Relaxed structures: GeSiC

In GeSiC, every Si atom was replaced by Sn or Pb. Each began in the structure of GeSiC, and the atoms and the lattice relaxed within its symmetry.

GeSiC (P3m1), relaxed in PBEsol (VASP):
{"group": "P3m1", "cell": {"a": 3.289, "c": 8.779}, "sites": [["C", "1a", 0, 0, 0.9737], ["C", "1c", "2/3", "1/3", 0.6959], ["Ge", "1a", 0, 0, 0.2011], ["Ge", "1b", "1/3", "2/3", 0.6211], ["Si", "1b", "1/3", "2/3", 0.3472], ["Si", "1c", "2/3", "1/3", 0.911]]}

GeSnC (P3m1), unstable to distortion according to a learned potential, relaxed in PBEsol (VASP):
{"group": "P3m1", "cell": {"a": 3.322, "c": 11.569}, "sites": [["C", "1a", 0, 0, 0.9673], ["C", "1c", "2/3", "1/3", 0.7024], ["Ge", "1a", 0, 0, 0.1345], ["Ge", "1b", "1/3", "2/3", 0.6459], ["Sn", "1b", "1/3", "2/3", 0.4076], ["Sn", "1c", "2/3", "1/3", 0.8924]]}
